Relaxed structures: PtNiGeSi

Films of PtNiGeSi with (110) faces were cut to different thicknesses. Each has the bulk's composition, and bare surfaces. Indices refer to the conventional cell of the ordered crystal (Pmm2). On the tetragonal axes of the simpler crystal in which Si and Ge aren't told apart, (110) is of the type {110}. The in-plane lattice was held at the bulk's, and all atoms relaxed.

The (110) surface of PtNiGeSi (P4mm), 4.7 Å film, relaxed in PBEsol (Quantum ESPRESSO):
8
Lattice="4.9475 0 0 0 4.6885 0 0 0 15.3479" pbc="T T F"
Ge 0.85 0.038 6.42
Pt 3.331 0.038 6.388
Si 4.111 2.382 6.62
Ni 1.603 2.382 6.678
Ni 1.603 0.038 8.669
Si 4.111 0.038 8.728
Ge 0.85 2.382 8.927
Pt 3.331 2.382 8.96
